Relaxed structures: GeTiO4

In GeTiO4, every Ti atom was replaced by Sn or Hf. Each began in the structure of GeTiO4, and the atoms and the lattice relaxed within its symmetry.

GeTiO4 (P21), relaxed in PBEsol (VASP):
{"group": "P2_1", "cell": {"a": 5.695, "b": 5.187, "c": 7.572, "beta": 90.31}, "sites": [["Ge", "2a", 0.0307, 0.3225, 0.121], ["O", "2a", 0.0192, 0.6553, 0.0774], ["O", "2a", 0.1781, 0.7487, 0.72], ["O", "2a", 0.309, 0.2526, 0.2045], ["O", "2a", 0.4842, 0.3431, 0.5712], ["Ti", "2a", 0.4667, 0.6779, 0.6352]]}

GeHfO4 (P21/m), relaxed in PBEsol (VASP):
{"group": "P2_1/m", "cell": {"a": 6.122, "b": 3.893, "c": 8.908, "beta": 90.1}, "sites": [["Ge", "2e", 0.0021, 0.75, 0.8757], ["Hf", "2e", 0.4985, 0.25, 0.3487], ["O", "2e", 0.0011, 0.25, 0.9205], ["O", "2e", 0.2348, 0.25, 0.2318], ["O", "2e", 0.2423, 0.75, 0.7724], ["O", "2e", 0.4988, 0.25, 0.5857]]}

GeHfO4 (P21), held on the lattice of GeTiO4, relaxed in PBEsol (VASP):
{"group": "P2_1", "cell": {"a": 5.697, "b": 5.186, "c": 7.573, "beta": 90.3}, "sites": [["Ge", "2a", 0.0527, 0.3372, 0.1153], ["Hf", "2a", 0.4439, 0.6669, 0.6439], ["O", "2a", 0.0333, 0.672, 0.0778], ["O", "2a", 0.125, 0.7551, 0.7076], ["O", "2a", 0.3413, 0.2638, 0.1699], ["O", "2a", 0.4718, 0.305, 0.5845]]}
